Crystal record: RuIr2NiSi8 (Cmmm)

RuIr2NiSi8 was built from RuCo2NiSi8 (Cmmm; itself made from CoSi2 by substitution) by replacing Co by Ir.

Method
r2SCAN: meta-GGA DFT (our DFT code), gave the structure
PBEsol: plane-wave DFT (our DFT code), relaxed for itself
PET-OMat-S: machine-learned potential, relaxed for itself

Computing times, on virtual CPUs of a shared Intel Xeon (Granite Rapids) server
Method | k-points | One run
r2SCAN (our DFT code) | 5×5×8 | 2.4 min on 1 CPU
r2SCAN (VASP) | 5×5×8 | not given
PBEsol (our DFT code) | 5×5×8 | 81 s on 1 CPU
r2SCAN (our DFT code, second run) | 5×5×8 | 71 s on 1 CPU
PET-OMat-S | n/a | under 1 s on 1 CPU
One run is the wall time to compute the 12-atom cell from scratch, at fixed geometry with those k-points, plus any analysis of its bands, orbitals and charges, which differs between methods.

The properties listed below are for a state with no moment on Ni. The density of states is a broadened average over interpolated bands, and can be 20% or more from the value at the Fermi level itself.

Structure
data_RuIr2NiSi8
_symmetry_space_group_name_H-M 'Cmmm'
_symmetry_Int_Tables_number 65
_cell_length_a 7.937
_cell_length_b 11.22
_cell_length_c 3.934
_cell_angle_alpha 90
_cell_angle_beta 90
_cell_angle_gamma 90
loop_
_atom_site_label
_atom_site_fract_x
_atom_site_fract_y
_atom_site_fract_z
Si1 0.2566 0.1188 0.5
Si2 0 0.1237 0
Si3 0 0.3808 0
Ir1 0.25 0.25 0
Ni1 0 0.5 0.5
Ru1 0 0 0.5

Stability
At 0 K, PET-OMat-S finds no imaginary vibration in a supercell of 24 atoms.

Properties
Property | r2SCAN | PBEsol | PET-OMat-S
Formation energy (eV/atom) | −0.424 | −0.479 | −0.415
Volume per atom (Å³) | 14.60 | 14.58 | 15.00
Bulk modulus (GPa) | n/a | n/a | 165
Density of states within 0.4 eV of E_F (states/eV per atom) | 0.34 | 0.36 | n/a

It has no band gap in r2SCAN.